MnNiGeSn (F-43m)

This crystal was derived from MnNiGaSn (F-43m; itself made from Ni2MnSn by substitution) by replacing Ga by Ge.

PBE: plane-wave DFT (GPAW), gave the structure
PET-OMat-S: machine-learned potential, relaxed for itself
MS2: meta-GGA DFT (VASP), at the PBE geometry
AM05: plane-wave DFT (VASP), relaxed for itself

Computing times, on virtual CPUs of a shared server
Method | k-points | One run
PBE (GPAW) | 11×11×11 | 1.7 min on 4 CPUs
AM05 (VASP) | 11×11×11 | not given
MS2 (VASP) | 11×11×11 | not given
PET-OMat-S | n/a | under 1 s on 1 CPU
One run is the wall time to compute the 4-atom cell from scratch, at fixed geometry with those k-points, plus any analysis of its bands, orbitals and charges, which differs between methods.

A machine-learned potential finds that this structure, once disturbed, distorts and gains at least 247 meV per atom. The density of states is a broadened average over interpolated bands, and can be 20% or more from the value at the Fermi level itself. The formation energy's elemental references include antiferromagnetic fcc Mn. The Fermi velocity is from interpolated bands, which at times puts it 10 to 20% too low. The spins were started parallel, and another order may lie lower.

The crystal is cubic (F-43m). Its primitive cell in extended XYZ format, in Å:
4
Lattice="0 3.2286 3.2286 3.2286 0 3.2286 3.2286 3.2286 0" pbc="T T T"
Mn 0 0 0
Ni 1.614 1.614 1.614
Ge 4.843 4.843 4.843
Sn 3.229 3.229 3.229

Property | Method and value
Formation energy (eV/atom) | PBE gives 0.303, PET-OMat-S gives 0.249, AM05 gives 0.290
Spin moment per atom (μB) | PBE gives 1.05, MS2 gives 1.13, AM05 gives 0.98
Volume per atom (Å³) | PBE gives 16.83, PET-OMat-S gives 16.53, AM05 gives 15.85
Density of states at E_F (states/eV per atom) | PBE gives 0.89, MS2 gives 0.60, AM05 gives 0.96
Mean Fermi velocity (10⁵ m/s) | PBE gives 3.5, MS2 gives 4.4, AM05 gives 3.4

It has no band gap in PBE, and the states at the Fermi level are mainly Mn d and Ni d.

At 0 K, PET-OMat-S finds it unstable against strain. In PBE it is unstable against its elements.